Relaxed structures: La2ZnHfO6

In La2ZnHfO6, every Hf atom was replaced by Zr or Sn. Each began in the structure of La2ZnHfO6, and the atoms and the lattice relaxed within its symmetry.

La2ZnSnO6 (Fm-3m), unstable to distortion according to a learned potential, relaxed in PBEsol (VASP):
{"group": "Fm-3m", "cell": {"a": 7.996}, "sites": [["La", "8c", 0.25, 0.25, 0.25], ["O", "24e", 0, 0, 0.2508], ["Sn", "4a", 0, 0, 0], ["Zn", "4b", 0, 0, 0.5]]}
